Relaxed structures: Cr3Ni

In Cr3Ni, every Cr atom was replaced by Mn, Fe or W. Each began in the structure of Cr3Ni, and the atoms and the lattice relaxed within its symmetry.

Cr3Ni (Pm-3n), relaxed in PBEsol (Quantum ESPRESSO):
{"group": "Pm-3n", "cell": {"a": 4.442}, "sites": [["Cr", "6c", 0, 0.5, 0.25], ["Ni", "2a", 0, 0, 0]]}

Mn3Ni (Pm-3n), relaxed in r2SCAN (VASP):
{"group": "Pm-3n", "cell": {"a": 4.37}, "sites": [["Mn", "6c", 0, 0.5, 0.25], ["Ni", "2a", 0, 0, 0]]}

Fe3Ni (Pm-3n), spin-polarized, relaxed in PBEsol (Quantum ESPRESSO):
{"group": "Pm-3n", "cell": {"a": 4.477}, "sites": [["Fe", "6c", 0, 0.5, 0.25], ["Ni", "2a", 0, 0, 0]]}

W3Ni (Pm-3n), relaxed in r2SCAN (VASP):
{"group": "Pm-3n", "cell": {"a": 4.897}, "sites": [["Ni", "2a", 0, 0, 0], ["W", "6c", 0, 0.5, 0.25]]}

W3Ni (Pm-3n), held on the lattice of Cr3Ni, spin-polarized, relaxed in PBEsol (Quantum ESPRESSO):
{"group": "Pm-3n", "cell": {"a": 4.442}, "sites": [["Ni", "2a", 0, 0, 0], ["W", "6c", 0, 0.5, 0.25]]}

W3Ni (Pm-3n), held on the lattice of Cr3Ni, spin-polarized, relaxed in r2SCAN (VASP):
{"group": "Pm-3n", "cell": {"a": 4.448}, "sites": [["Ni", "2a", 0, 0, 0], ["W", "6c", 0, 0.5, 0.25]]}
